Relaxed structures: TiV4Cr

One point defect at a time was put into TiV4Cr: Ti vacancy; C interstitial. The perfect cell has 24 atoms. Its lattice was held, and the atoms relaxed.

TiV4Cr (C2/m), relaxed in PBEsol:
{"group": "C2/m", "cell": {"a": 4.182, "b": 4.144, "c": 9.116, "beta": 90.95}, "sites": [["Cr", "2d", 0, 0.5, 0.5], ["Ti", "2a", 0, 0, 0], ["V", "4i", 0.0086, 0, 0.344], ["V", "4i", 0.0086, 0.5, 0.1863]]}

A neutral Ti vacancy in TiV4Cr (C2/m), 24-atom cell, relaxed in r2SCAN:
{"group": "C2/m", "cell": {"a": 8.52, "b": 8.244, "c": 10.047, "beta": 113.11}, "sites": [["Cr", "2c", 0, 0, 0.5], ["Cr", "2d", 0, 0.5, 0.5], ["Cr", "4f", 0.25, 0.25, 0.5], ["Ti", "2b", 0, 0.5, 0], ["Ti", "4e", 0.25, 0.25, 0], ["V", "4i", 0.1476, 0, 0.8224], ["V", "4i", 0.1644, 0.5, 0.3387], ["V", "4i", 0.1773, 0, 0.3629], ["V", "4i", 0.1774, 0.5, 0.8188], ["V", "8j", 0.0818, 0.2246, 0.1742], ["V", "8j", 0.0829, 0.2499, 0.6584]]}

A neutral Ti vacancy in TiV4Cr (C2/m), 24-atom cell, relaxed in PBEsol:
{"group": "C2/m", "cell": {"a": 8.364, "b": 8.288, "c": 9.966, "beta": 113.85}, "sites": [["Cr", "2c", 0, 0, 0.5], ["Cr", "2d", 0, 0.5, 0.5], ["Cr", "4f", 0.25, 0.25, 0.5], ["Ti", "2b", 0, 0.5, 0], ["Ti", "4e", 0.25, 0.25, 0], ["V", "4i", 0.1494, 0, 0.8221], ["V", "4i", 0.167, 0.5, 0.337], ["V", "4i", 0.1725, 0.5, 0.8202], ["V", "4i", 0.1786, 0, 0.3601], ["V", "8j", 0.0808, 0.25, 0.6595], ["V", "8j", 0.0855, 0.2299, 0.1751]]}

A neutral C interstitial in TiV4Cr (C2/m), 24-atom cell, relaxed in r2SCAN:
{"group": "C2/m", "cell": {"a": 8.52, "b": 8.244, "c": 10.047, "beta": 113.11}, "sites": [["C", "2a", 0, 0, 0], ["Cr", "4h", 0, 0.2499, 0.5], ["Cr", "4i", 0.2472, 0.5, 0.496], ["Ti", "4g", 0, 0.2536, 0], ["Ti", "4i", 0.2486, 0, 0.9999], ["V", "4i", 0.0815, 0.5, 0.6533], ["V", "4i", 0.0837, 0.5, 0.1835], ["V", "4i", 0.0863, 0, 0.6518], ["V", "4i", 0.0964, 0, 0.208], ["V", "8j", 0.1613, 0.2504, 0.8077], ["V", "8j", 0.1669, 0.2544, 0.3477]]}

A neutral C interstitial in TiV4Cr (C2/m), 24-atom cell, relaxed in PBEsol:
{"group": "C2/m", "cell": {"a": 8.364, "b": 8.288, "c": 9.966, "beta": 113.85}, "sites": [["C", "2a", 0, 0, 0], ["Cr", "4h", 0, 0.25, 0.5], ["Cr", "4i", 0.2469, 0.5, 0.4945], ["Ti", "4g", 0, 0.2512, 0], ["Ti", "4i", 0.2498, 0, 0.9999], ["V", "4i", 0.0772, 0.5, 0.6547], ["V", "4i", 0.0842, 0, 0.6536], ["V", "4i", 0.0871, 0.5, 0.1822], ["V", "4i", 0.1013, 0, 0.2099], ["V", "8j", 0.1582, 0.2503, 0.8095], ["V", "8j", 0.1697, 0.2542, 0.346]]}
